Relaxed structures: TaCuGe

Films of TaCuGe with (001) faces were cut to different thicknesses. Each has the bulk's composition, and bare surfaces. Indices refer to the conventional cell of the ordered crystal (Pnma). The in-plane lattice was held at the bulk's, and all atoms relaxed.

TaCuGe (Pnma), relaxed in r2SCAN+SOC:
{"group": "Pnma", "cell": {"a": 6.352, "b": 3.712, "c": 7.413}, "sites": [["Cu", "4c", 0.1588, 0.25, 0.4266], ["Ge", "4c", 0.2162, 0.75, 0.6227], ["Ta", "4c", 0.0168, 0.25, 0.8367]]}

The (001) surface of TaCuGe (Pnma), 3.7 Å film, relaxed in r2SCAN:
6
Lattice="6.3475 0 0 0 3.7155 0 0 0 15.4331" pbc="T T F"
Ge 5.003 0.929 6.441
Ta 2.98 2.787 6.806
Cu 0.87 0.929 7.449
Cu 5.477 2.787 7.984
Ta 3.368 0.929 8.627
Ge 1.345 2.787 8.992

The (001) surface of TaCuGe (Pnma), 3.7 Å film, relaxed in PBEsol:
6
Lattice="6.3092 0 0 0 3.7079 0 0 0 15.4331" pbc="T T F"
Ge 4.967 0.927 6.422
Ta 2.954 2.781 6.807
Cu 0.869 0.927 7.457
Cu 5.44 2.781 7.976
Ta 3.355 0.927 8.626
Ge 1.342 2.781 9.011

The (001) surface of TaCuGe (Pnma), 7.4 Å film, relaxed in r2SCAN:
12
Lattice="6.3475 0 0 0 3.7155 0 0 0 19.1192" pbc="T T F"
Ge 4.943 0.929 6.431
Ta 3.027 2.787 6.702
Cu 0.908 0.929 7.225
Cu 5.412 2.787 8.062
Ge 1.38 2.787 8.731
Ta 3.374 0.929 8.786
Ta 0.2 0.929 10.334
Ge 4.553 2.787 10.388
Cu 2.238 2.787 11.057
Cu 4.081 0.929 11.894
Ta 6.201 2.787 12.417
Ge 1.769 0.929 12.688

The (001) surface of TaCuGe (Pnma), 7.4 Å film, relaxed in PBEsol:
12
Lattice="6.3092 0 0 0 3.7079 0 0 0 19.1192" pbc="T T F"
Ge 4.914 0.927 6.433
Ta 3.003 2.781 6.718
Cu 0.904 0.927 7.244
Cu 5.379 2.781 8.061
Ge 1.372 2.781 8.746
Ta 3.355 0.927 8.787
Ta 0.2 0.927 10.332
Ge 4.527 2.781 10.374
Cu 2.224 2.781 11.058
Cu 4.059 0.927 11.875
Ta 6.158 2.781 12.401
Ge 1.76 0.927 12.686

The (001) surface of TaCuGe (Pnma), 11.1 Å film, relaxed in r2SCAN:
18
Lattice="6.3475 0 0 0 3.7155 0 0 0 22.8053" pbc="T T F"
Ge 5.092 0.929 6.483
Ta 3.138 2.787 6.701
Cu 1.073 0.929 7.126
Cu 5.443 2.787 8.129
Ge 1.414 2.787 8.658
Ta 3.41 0.929 8.797
Ta 0.159 0.929 10.175
Ge 4.607 2.787 10.434
Cu 2.231 2.787 10.923
Cu 4.117 0.929 11.883
Ge 1.74 0.929 12.372
Ta 6.189 2.787 12.63
Ta 2.937 2.787 14.009
Ge 4.933 0.929 14.147
Cu 0.905 0.929 14.677
Cu 5.275 2.787 15.68
Ta 3.209 0.929 16.104
Ge 1.255 2.787 16.322

The (001) surface of TaCuGe (Pnma), 11.1 Å film, relaxed in PBEsol:
18
Lattice="6.3092 0 0 0 3.7079 0 0 0 22.8053" pbc="T T F"
Ge 5.069 0.927 6.504
Ta 3.122 2.781 6.724
Cu 1.079 0.927 7.144
Cu 5.404 2.781 8.146
Ge 1.408 2.781 8.671
Ta 3.389 0.927 8.814
Ta 0.156 0.927 10.168
Ge 4.582 2.781 10.443
Cu 2.214 2.781 10.926
Cu 4.095 0.927 11.879
Ge 1.727 0.927 12.362
Ta 6.153 2.781 12.638
Ta 2.92 2.781 13.991
Ge 4.902 0.927 14.134
Cu 0.905 0.927 14.659
Cu 5.23 2.781 15.661
Ta 3.187 0.927 16.081
Ge 1.24 2.781 16.301

The (001) surface of TaCuGe (Pnma), 14.7 Å film, relaxed in r2SCAN:
24
Lattice="6.3475 0 0 0 3.7155 0 0 0 26.4914" pbc="T T F"
Ge 5.02 0.929 6.482
Ta 3.077 2.787 6.693
Cu 1.007 0.929 7.114
Cu 5.379 2.787 8.123
Ge 1.349 2.787 8.635
Ta 3.342 0.929 8.801
Ta 0.109 0.929 10.183
Ge 4.553 2.787 10.435
Cu 2.175 2.787 10.886
Cu 4.131 0.929 11.907
Ge 1.752 0.929 12.327
Ta 6.19 2.787 12.604
Ta 3.017 2.787 13.887
Ge 4.926 0.929 14.164
Cu 0.957 0.929 14.584
Cu 5.349 2.787 15.606
Ge 1.38 2.787 16.057
Ta 3.283 0.929 16.309
Ta 0.169 0.929 17.69
Ge 4.522 2.787 17.856
Cu 2.205 2.787 18.368
Cu 4.181 0.929 19.377
Ta 6.25 2.787 19.798
Ge 1.846 0.929 20.01

The (001) surface of TaCuGe (Pnma), 14.7 Å film, relaxed in PBEsol:
24
Lattice="6.3092 0 0 0 3.7079 0 0 0 26.4914" pbc="T T F"
Ge 4.997 0.927 6.514
Ta 3.059 2.781 6.728
Cu 1.012 0.927 7.143
Cu 5.337 2.781 8.153
Ge 1.338 2.781 8.658
Ta 3.319 0.927 8.83
Ta 0.102 0.927 10.187
Ge 4.524 2.781 10.458
Cu 2.154 2.781 10.896
Cu 4.115 0.927 11.918
Ge 1.741 0.927 12.323
Ta 6.157 2.781 12.621
Ta 3.003 2.781 13.87
Ge 4.895 0.927 14.169
Cu 0.961 0.927 14.574
Cu 5.308 2.781 15.595
Ge 1.369 2.781 16.033
Ta 3.257 0.927 16.304
Ta 0.165 0.927 17.662
Ge 4.493 2.781 17.833
Cu 2.183 2.781 18.338
Cu 4.167 0.927 19.349
Ta 6.213 2.781 19.763
Ge 1.842 0.927 19.978

The (001) surface of TaCuGe (Pnma), 14.7 Å film, relaxed in r2SCAN+SOC:
24
Lattice="6.3493 0 0 0 3.713 0 0 0 26.4914" pbc="T T F"
Ge 5.019 0.928 6.481
Ta 3.077 2.785 6.69
Cu 1.008 0.928 7.112
Cu 5.381 2.785 8.121
Ge 1.35 2.785 8.635
Ta 3.344 0.928 8.806
Ta 0.11 0.928 10.182
Ge 4.557 2.785 10.434
Cu 2.179 2.785 10.885
Cu 4.129 0.928 11.906
Ge 1.751 0.928 12.328
Ta 6.191 2.785 12.605
Ta 3.016 2.785 13.886
Ge 4.925 0.928 14.164
Cu 0.955 0.928 14.585
Cu 5.353 2.785 15.606
Ge 1.383 2.785 16.058
Ta 3.285 0.928 16.31
Ta 0.17 0.928 17.686
Ge 4.525 2.785 17.856
Cu 2.207 2.785 18.371
Cu 4.182 0.928 19.38
Ta 6.252 2.785 19.801
Ge 1.844 0.928 20.01
